Relaxed structures: CuNi

In CuNi, every Ni atom was replaced by Al or Fe. Each began in the structure of CuNi, and the atoms and the lattice relaxed within its symmetry.

CuNi (P4/mmm), spin-polarized, relaxed in WC (SIESTA):
{"group": "P4/mmm", "cell": {"a": 2.482, "c": 10.551}, "sites": [["Cu", "1a", 0, 0, 0], ["Cu", "2h", 0.5, 0.5, 0.1724], ["Ni", "1d", 0.5, 0.5, 0.5], ["Ni", "2g", 0, 0, 0.3405]]}

AlCu (P4/mmm), relaxed in PBEsol (VASP):
{"group": "P4/mmm", "cell": {"a": 2.81, "c": 10.322}, "sites": [["Al", "1d", 0.5, 0.5, 0.5], ["Al", "2g", 0, 0, 0.2966], ["Cu", "1a", 0, 0, 0], ["Cu", "2h", 0.5, 0.5, 0.142]]}

AlCu (P4/mmm), relaxed in WC (SIESTA):
{"group": "P4/mmm", "cell": {"a": 2.813, "c": 10.346}, "sites": [["Al", "1d", 0.5, 0.5, 0.5], ["Al", "2g", 0, 0, 0.2977], ["Cu", "1a", 0, 0, 0], ["Cu", "2h", 0.5, 0.5, 0.1416]]}

FeCu (P4/mmm), spin-polarized, unstable to distortion according to a learned potential, relaxed in WC (SIESTA):
{"group": "P4/mmm", "cell": {"a": 2.46, "c": 11.286}, "sites": [["Cu", "1a", 0, 0, 0], ["Cu", "2h", 0.5, 0.5, 0.1635], ["Fe", "1d", 0.5, 0.5, 0.5], ["Fe", "2g", 0, 0, 0.3298]]}

AlCu (P4/mmm), held on the lattice of CuNi, relaxed in PBEsol (VASP):
{"group": "P4/mmm", "cell": {"a": 2.485, "c": 10.529}, "sites": [["Al", "1d", 0.5, 0.5, 0.5], ["Al", "2g", 0, 0, 0.314], ["Cu", "1a", 0, 0, 0], ["Cu", "2h", 0.5, 0.5, 0.1554]]}

AlCu (P4/mmm), held on the lattice of CuNi, relaxed in WC (SIESTA):
{"group": "P4/mmm", "cell": {"a": 2.482, "c": 10.55}, "sites": [["Al", "1d", 0.5, 0.5, 0.5], ["Al", "2g", 0, 0, 0.3148], ["Cu", "1a", 0, 0, 0], ["Cu", "2h", 0.5, 0.5, 0.1554]]}
